Relaxed structures: TiIrSi2

Films of TiIrSi2 with (100) faces were cut to different thicknesses. Each has the bulk's composition, and bare surfaces. Indices refer to the conventional cell of the ordered crystal (Pmn21). The in-plane lattice was held at the bulk's, and all atoms relaxed.

TiIrSi2 (Pmn21), relaxed in PBE (VASP):
{"group": "Pmn2_1", "cell": {"a": 3.945, "b": 5.725, "c": 5.054}, "sites": [["Ir", "2a", 0, 0.0995, 0.3601], ["Si", "2a", 0, 0.169, 0.8508], ["Si", "2a", 0, 0.7214, 0.6463], ["Ti", "2a", 0, 0.5833, 0.1428]]}

The (100) surface of TiIrSi2 (Pmn21), 3.9 Å film, relaxed in PBE (VASP):
8
Lattice="5.7252 0 0 0 5.0544 0 0 0 14.9726" pbc="T T F"
Si 1.505 0.592 6.335
Si 4.83 1.948 6.33
Ir 5.175 4.411 6.688
Ti 2.377 3.158 6.868
Ti 3.348 0.631 8.105
Ir 0.55 1.884 8.285
Si 4.22 3.119 8.637
Si 0.896 4.475 8.642

The (100) surface of TiIrSi2 (Pmn21), 5.9 Å film, relaxed in PBE (VASP):
12
Lattice="5.7252 0 0 0 5.0544 0 0 0 16.9452" pbc="T T F"
Si 1.555 0.712 6.374
Si 4.723 1.819 6.368
Ir 5.177 4.409 6.61
Ti 2.385 3.193 6.809
Ti 3.358 0.587 8.473
Ir 0.608 1.866 8.473
Si 4.253 3.129 8.473
Si 0.898 4.479 8.473
Ti 2.385 3.193 10.136
Ir 5.177 4.409 10.336
Si 1.555 0.712 10.571
Si 4.723 1.819 10.577

The (100) surface of TiIrSi2 (Pmn21), 7.9 Å film, relaxed in PBE (VASP):
16
Lattice="5.7252 0 0 0 5.0544 0 0 0 18.9178" pbc="T T F"
Si 1.772 0.649 6.33
Si 4.589 1.815 6.379
Ir 5.232 4.51 6.72
Ti 2.476 3.199 6.793
Ir 0.618 1.805 8.233
Si 4.291 3.233 8.537
Si 0.949 4.342 8.53
Ti 3.363 0.664 8.566
Si 1.434 0.706 10.381
Si 4.777 1.815 10.388
Ti 2.363 3.191 10.352
Ir 5.107 4.333 10.684
Ti 3.25 0.672 12.125
Ir 0.493 1.983 12.198
Si 1.136 4.342 12.539
Si 3.954 3.176 12.588
